Relaxed structures: RbGeCl3

In RbGeCl3, a fraction x of the Rb atoms was replaced by Cs. Every composition used one cell of 10 atoms with 2 of these sites, and the atoms and the lattice relaxed.

RbGeCl3 (P21/m), relaxed in r2SCAN (VASP):
{"group": "P2_1/m", "cell": {"a": 5.822, "b": 6.969, "c": 7.946, "beta": 105.75}, "sites": [["Cl", "2e", 0.3229, 0.75, 0.8731], ["Cl", "4f", 0.1887, 0.0049, 0.3242], ["Ge", "2e", 0.0762, 0.25, 0.1212], ["Rb", "2e", 0.3245, 0.25, 0.7079]]}

CsRbGe2Cl6 (Pm), relaxed in r2SCAN (VASP):
{"group": "Pm", "cell": {"a": 5.954, "b": 7.058, "c": 8.107, "beta": 106.13}, "sites": [["Cl", "1a", 0.6857, 0, 0.1447], ["Cl", "1b", 0.3159, 0.5, 0.8783], ["Cl", "2c", 0.1898, 0.2461, 0.315], ["Cl", "2c", 0.8123, 0.2608, 0.6732], ["Cs", "1a", 0.3267, 0, 0.7123], ["Ge", "1a", 0.0671, 0, 0.1213], ["Ge", "1b", 0.9223, 0.5, 0.8755], ["Rb", "1b", 0.678, 0.5, 0.2914]]}

CsGeCl3 (P21/m), relaxed in PBEsol (GPAW):
{"group": "P2_1/m", "cell": {"a": 5.963, "b": 7.069, "c": 8.066, "beta": 106.36}, "sites": [["Cl", "2e", 0.3197, 0.75, 0.8715], ["Cl", "4f", 0.1859, 0.0065, 0.3084], ["Cs", "2e", 0.3189, 0.25, 0.7037], ["Ge", "2e", 0.0627, 0.25, 0.109]]}

CsGeCl3 (P21/m), relaxed in r2SCAN (VASP):
{"group": "P2_1/m", "cell": {"a": 6.079, "b": 7.133, "c": 8.264, "beta": 106.1}, "sites": [["Cl", "2e", 0.3063, 0.75, 0.866], ["Cl", "4f", 0.1893, 0.0097, 0.3157], ["Cs", "2e", 0.3216, 0.25, 0.7108], ["Ge", "2e", 0.0724, 0.25, 0.1218]]}
